Relaxed structures: Pd2TeSe

Hydrostatic pressure was applied to Pd2TeSe. The atoms and the lattice relaxed at each pressure.

Pd2TeSe (P-6m2), at 1 GPa, relaxed in PBEsol (VASP):
{"group": "P-6m2", "cell": {"a": 4.255, "c": 17.626}, "sites": [["Pd", "1d", "1/3", "2/3", 0.5], ["Pd", "1e", "2/3", "1/3", 0], ["Pd", "2h", "1/3", "2/3", 0.1472], ["Pd", "2i", "2/3", "1/3", 0.3595], ["Se", "1f", "2/3", "1/3", 0.5], ["Se", "2g", 0, 0, 0.3398], ["Te", "1c", "1/3", "2/3", 0], ["Te", "2g", 0, 0, 0.1928]]}

Pd2TeSe (P-6m2), at 2 GPa, relaxed in PBEsol (VASP):
{"group": "P-6m2", "cell": {"a": 4.245, "c": 17.484}, "sites": [["Pd", "1d", "1/3", "2/3", 0.5], ["Pd", "1e", "2/3", "1/3", 0], ["Pd", "2h", "1/3", "2/3", 0.1477], ["Pd", "2i", "2/3", "1/3", 0.3585], ["Se", "1f", "2/3", "1/3", 0.5], ["Se", "2g", 0, 0, 0.3408], ["Te", "1c", "1/3", "2/3", 0], ["Te", "2g", 0, 0, 0.1931]]}

Pd2TeSe (P-6m2), at 3 GPa, relaxed in PBEsol (VASP):
{"group": "P-6m2", "cell": {"a": 4.237, "c": 17.342}, "sites": [["Pd", "1d", "1/3", "2/3", 0.5], ["Pd", "1e", "2/3", "1/3", 0], ["Pd", "2h", "1/3", "2/3", 0.1483], ["Pd", "2i", "2/3", "1/3", 0.3574], ["Se", "1f", "2/3", "1/3", 0.5], ["Se", "2g", 0, 0, 0.3419], ["Te", "1c", "1/3", "2/3", 0], ["Te", "2g", 0, 0, 0.1935]]}
